Relaxed structures: DyIr2Si2

Films of DyIr2Si2 with (100) faces were cut to different thicknesses. Each has the bulk's composition, and bare surfaces. The in-plane lattice was held at the bulk's, and all atoms relaxed.

DyIr2Si2 (I4/mmm), spin-polarized, relaxed in PBEsol (our DFT code):
{"group": "I4/mmm", "cell": {"a": 4.041, "c": 9.894}, "sites": [["Dy", "2a", 0, 0, 0], ["Ir", "4d", 0, 0.5, 0.25], ["Si", "4e", 0, 0, 0.3784]]}

DyIr2Si2 (I4/mmm), spin-polarized, relaxed in r2SCAN (VASP):
{"group": "I4/mmm", "cell": {"a": 4.076, "c": 9.919}, "sites": [["Dy", "2a", 0, 0, 0], ["Ir", "4d", 0, 0.5, 0.25], ["Si", "4e", 0, 0, 0.3773]]}

The (100) surface of DyIr2Si2 (I4/mmm), 4.0 Å film, spin-polarized, relaxed in PBEsol (our DFT code):
10
Lattice="9.8946 0 0 0 4.0412 0 0 0 15.0206" pbc="T T F"
Si 1.289 2.021 6.342
Si 8.605 2.021 6.342
Ir 2.403 0 6.591
Ir 7.491 0 6.591
Dy 4.947 2.021 6.714
Dy 0 0 8.306
Ir 2.544 2.021 8.429
Ir 7.35 2.021 8.429
Si 3.658 0 8.679
Si 6.237 0 8.679

The (100) surface of DyIr2Si2 (I4/mmm), 8.1 Å film, spin-polarized, relaxed in PBEsol (our DFT code):
20
Lattice="9.8946 0 0 0 4.0412 0 0 0 19.0619" pbc="T T F"
Si 1.309 2.021 6.348
Si 8.586 2.021 6.348
Dy 4.947 2.021 6.51
Ir 2.452 0 6.603
Ir 7.442 0 6.603
Dy 0 0 8.389
Ir 2.507 2.021 8.525
Ir 7.388 2.021 8.525
Si 3.746 0 8.565
Si 6.149 0 8.565
Ir 2.441 0 10.537
Ir 7.454 0 10.537
Si 1.202 2.021 10.497
Si 8.693 2.021 10.497
Dy 4.947 2.021 10.673
Ir 2.495 2.021 12.459
Ir 7.399 2.021 12.459
Dy 0 0 12.552
Si 3.638 0 12.714
Si 6.256 0 12.714
